Crystal record: Sr2Mn2O3Se3 (Cmmm)

Sr2Mn2O3Se3 was derived from Sr2Ti2O3S3 (Cmmm; itself made from SrTiO3 by substitution) by replacing S by Se, then replacing Ti by Mn.

We optimised the atoms and lattice with plane-wave PBE in VASP, keeping the symmetry. For comparison we relaxed it with the machine-learned potential SevenNet-l3i5.

Computing times, on virtual CPUs of a shared server
Method | k-points | One run
PBE (VASP) | 5×5×6 | 2.8 min on 4 CPUs
SevenNet-l3i5 | n/a | under 1 s on 1 CPU
One run is the wall time to compute the 10-atom cell from scratch, at fixed geometry with those k-points, plus any analysis of its bands, orbitals and charges, which differs between methods.

A machine-learned potential finds that this structure, once disturbed, distorts and gains at least 214 meV per atom. The density of states is a broadened average over interpolated bands, and can be 20% or more from the value at the Fermi level itself. The formation energy's elemental references include antiferromagnetic fcc Mn. The spins were started parallel, and another order may lie lower.

The crystal is orthorhombic (Cmmm). Its primitive cell in JSON:
{"lattice_angstrom": [[3.7658, -4.6849, 0.0], [3.7658, 4.6849, 0.0], [0.0, 0.0, 5.0852]], "species": ["O", "O", "O", "Se", "Se", "Se", "Mn", "Mn", "Sr", "Sr"], "fractional": [[0.5, 0.0, 0.5], [0.5, 0.5, 0.5], [0.0, 0.5, 0.5], [0.0, 0.0, 0.5], [0.7432, 0.2568, 0.0], [0.2568, 0.7432, 0.0], [0.7092, 0.2908, 0.5], [0.2908, 0.7092, 0.5], [0.7536, 0.7536, 0.0], [0.2464, 0.2464, 0.0]]}

Method | Formation energy (eV/atom) | Spin moment per atom (μB) | Volume per atom (Å³) | Density of states at E_F (states/eV per atom)
PBE | −1.363 | 0.60 | 17.94 | 0.43
SevenNet-l3i5 | n/a | n/a | 18.39 | n/a

It has no band gap in PBE, and the states at the Fermi level are mainly Mn d, O p and Se p.

At 0 K, SevenNet-l3i5 finds it unstable, with imaginary vibration at the zone centre (down to 102i cm⁻¹).